Relaxed structures: Na3VO4

In Na3VO4, one V atom in 4 was replaced by Ti or Mo. All runs used one cell of 32 atoms, in which the atoms and the lattice relaxed.

Ti substituting for V in Na3VO4 (I-42m), 1 in 4, spin-polarized, relaxed in PBEsol:
{"group": "I-4m2", "cell": {"a": 7.087, "c": 19.103}, "sites": [["Na", "4e", 0, 0, 0.2484], ["Na", "4f", 0, 0.5, 0.0001], ["Na", "16j", 0.2475, 0.2495, 0.374], ["O", "8i", 0, 0.198, 0.552], ["O", "8i", 0, 0.2107, 0.0539], ["O", "8i", 0, 0.3003, 0.301], ["O", "8i", 0, 0.3017, 0.8018], ["Ti", "2a", 0, 0, 0], ["V", "2b", 0, 0, 0.5], ["V", "2c", 0, 0.5, 0.25], ["V", "2d", 0, 0.5, 0.75]]}

Mo substituting for V in Na3VO4 (I-42m), 1 in 4, spin-polarized, relaxed in PBEsol:
{"group": "I-4m2", "cell": {"a": 7.236, "c": 18.326}, "sites": [["Mo", "2a", 0, 0, 0], ["Na", "4e", 0, 0, 0.2511], ["Na", "4f", 0, 0.5, 0.5092], ["Na", "16j", 0.2454, 0.2512, 0.3754], ["O", "8i", 0, 0.1949, 0.5537], ["O", "8i", 0, 0.2206, 0.0477], ["O", "8i", 0, 0.3029, 0.3022], ["O", "8i", 0, 0.3037, 0.8033], ["V", "2b", 0, 0, 0.5], ["V", "2c", 0, 0.5, 0.25], ["V", "2d", 0, 0.5, 0.75]]}
